Crystal record: Mn2V2Se3S3 (Pm)

This crystal was built from CoVS3 (P21/m) by making a 1 + 1 superlattice of S and Se (010) planes (on the ordered crystal's own axes), then replacing Co by Mn.

We optimised the atoms and lattice with plane-wave r2SCAN in VASP, keeping the symmetry. For comparison we relaxed it with PBEsol (VASP) and the machine-learned potential MACE-MPA-0.

Computing times, on virtual CPUs of a shared Intel Xeon server
Method | k-points | One run
r2SCAN (VASP) | 10×5×4 | not given
r2SCAN (GPAW) | 10×5×4 | 15 min on 8 CPUs
PBEsol (VASP) | 10×5×4 | not given
HSE06 (VASP) | 5×3×2 | not given
MACE-MPA-0 | n/a | under 1 s on 1 CPU
PBEsol+DMFT (w2dynamics) | 10×6×4 | not given
One run is the wall time to compute the 10-atom cell from scratch, at fixed geometry with those k-points, plus any analysis of its bands, orbitals and charges, which differs between methods. DMFT's k-points and times are for primitive cells, which can have fewer atoms, and one run covers its bands and all the iterations of its loop.

r2SCAN tends to overstate a metal's moments. The formation energy's elemental references include antiferromagnetic fcc Mn and the S8 molecule. The density of states is a broadened average over interpolated bands, and can be 20% or more from the value at the Fermi level itself. The spins were started parallel, and another order may lie lower.

The crystal is monoclinic (Pm). Its primitive cell in POSCAR format:
Mn2V2Se3S3
1.0
0 0 -3.6043
1.6423 -6.0985 0
-8.7226 -0.1938 0
Se S V Mn
3 3 2 2
Direct
0.75 0.7256 0.004
0.75 0.9768 0.6665
0.75 0.5157 0.3086
0.25 0.2184 0.0051
0.25 0.0463 0.3427
0.25 0.5118 0.6639
0.75 0.1066 0.1497
0.25 0.8671 0.8611
0.75 0.2913 0.5209
0.25 0.7402 0.4775

At 0 K, MACE-MPA-0 finds no imaginary vibration in a supercell of 80 atoms.

Property | r2SCAN | PBEsol | MACE-MPA-0
Formation energy (eV/atom) | −0.962 | −0.726 | −0.689
Spin moment per atom (μB) | 1.20 | 0.56 | n/a
Volume per atom (Å³) | 19.29 | 16.15 | 18.25
Bulk modulus (GPa) | n/a | n/a | 42
Density of states at E_F (states/eV per atom) | 0.41 | 0.68 | n/a

It has no band gap in r2SCAN, and the states at the Fermi level are mainly V d and Mn d. Dynamical mean-field theory (PBEsol+DMFT in w2dynamics; U = 6 eV and J = 0.76 eV on Mn d; U = 4.9 eV and J = 0.64 eV on V d; a static U of 3 eV on S p and 3 eV on Se p) describes the paramagnet at 600 K. Such results depend on U and J, and some true Mott insulators stay metals. The paramagnet is a metal whose carriers scatter off the localised d electrons of Mn, so no mass enhancement is given. It has unscreened d moments of up to 4.1 μB.